Relaxed structures: NaFe2BiO6

In NaFe2BiO6, a fraction x of the Fe atoms was replaced by Ti. Every composition used one cell of 10 atoms with 2 of these sites, and the atoms and the lattice relaxed.

NaFe2BiO6 (R3), spin-polarized, relaxed in HSE06:
{"group": "R3", "cell": {"a": 5.386, "c": 13.048}, "sites": [["Bi", "3a", 0, 0, 0.495], ["Fe", "3a", 0, 0, 0.2254], ["Fe", "3a", 0, 0, 0.7244], ["Na", "3a", 0, 0, 0.9797], ["O", "9b", 0.0134, 0.45, 0.4655], ["O", "9b", 0.1188, 0.7622, 0.2969]]}

NaTiFeBiO6 (R3), spin-polarized, unstable to distortion according to a learned potential, relaxed in PBEsol (doubtful):
{"group": "R3", "cell": {"a": 5.331, "c": 13.141}, "sites": [["Bi", "3a", 0, 0, 0.4936], ["Fe", "3a", 0, 0, 0.2197], ["Na", "3a", 0, 0, 0.9794], ["O", "9b", 0.1177, 0.7825, 0.2947], ["O", "9b", 0.1201, 0.3412, 0.803], ["Ti", "3a", 0, 0, 0.7259]]}

NaTiFeBiO6 (R3), spin-polarized, unstable to distortion according to a learned potential, relaxed in HSE06:
{"group": "R3", "cell": {"a": 5.419, "c": 13.631}, "sites": [["Bi", "3a", 0, 0, 0.4978], ["Fe", "3a", 0, 0, 0.7773], ["Na", "3a", 0, 0, 0.0123], ["O", "9b", 0.0017, 0.4492, 0.5347], ["O", "9b", 0.0139, 0.5555, 0.0432], ["Ti", "3a", 0, 0, 0.267]]}
